Relaxed structures: ScNbO4

One point defect at a time was put into ScNbO4: O vacancy (next to 1 Nb); Sc vacancy; O interstitial. The perfect cell has 24 atoms. Its lattice was held, and the atoms relaxed.

ScNbO4 (P21), relaxed in PBE (VASP):
{"group": "P2_1", "cell": {"a": 3.698, "b": 5.249, "c": 8.284, "beta": 102.9}, "sites": [["Nb", "2a", 0.4119, 0.213, 0.824], ["O", "2a", 0.1065, 0.8275, 0.2128], ["O", "2a", 0.2896, 0.4407, 0.5793], ["O", "2a", 0.3316, 0.9383, 0.6628], ["O", "2a", 0.4957, 0.5202, 0.9914], ["Sc", "2a", 0.2121, 0.1268, 0.4239]]}

A neutral O vacancy (next to 1 Nb) in ScNbO4 (P21), 24-atom cell, spin-polarized, relaxed in PBE (VASP):
23
Lattice="3.6981 0 5.2485 -3.6981 0 5.2485 1.8491 -8.0751 0" pbc="T T T"
O -0.02 -1.721 1.678
O 1.773 -3.345 2.138
O 0.048 -5.284 2.252
O 0.089 -8.035 2.653
Sc -0.095 -3.214 3.416
Nb 0.005 -6.527 3.657
Nb 3.675 -6.76 3.811
O 1.742 -6.416 4.523
O -1.343 -1.889 4.793
O 3.829 -4.787 4.916
O -0.162 -4.615 4.944
O 1.887 -2.864 4.855
O 1.711 -0.106 5.179
Sc 1.89 -4.625 5.866
Sc -1.818 -5.074 6.111
Nb -1.76 -1.526 6.546
Nb 1.821 -1.463 6.458
O 0.049 -1.748 7.29
O 0.043 -7.898 7.476
O -0.331 -5.366 7.586
O 1.815 -3.508 7.652
Sc -0.134 -3.535 8.511
O 1.93 -6.666 9.698

A neutral O interstitial in ScNbO4 (P21), 24-atom cell, relaxed in PBE (VASP):
25
Lattice="3.6981 0 5.2485 -3.6981 0 5.2485 1.8491 -8.0751 0" pbc="T T T"
O -0.028 -1.701 1.846
O 2.765 -6.041 1.975
O -0.058 -5.38 2.252
O 1.87 -3.454 2.286
O 1.987 -0.256 2.802
Sc 0 -3.483 3.196
Nb -0.099 -6.684 3.734
Nb 3.582 -6.812 3.751
O 1.724 -6.485 4.429
O 3.575 -4.805 4.804
O -0.063 -4.62 4.904
O -2.159 -2.758 4.91
O 2.006 -2.694 4.897
O -1.989 -0.005 5.344
O 3.681 -7.994 5.362
Sc -2.006 -4.745 5.853
Sc 1.797 -4.675 5.85
Nb -1.906 -1.48 6.353
Nb 1.852 -1.452 6.369
O -0.012 -1.797 6.77
O 0.353 -5.372 7.488
O 1.825 -3.382 7.534
O 1.723 -0.099 7.967
Sc -0.009 -3.316 8.613
O 1.779 -6.373 9.561
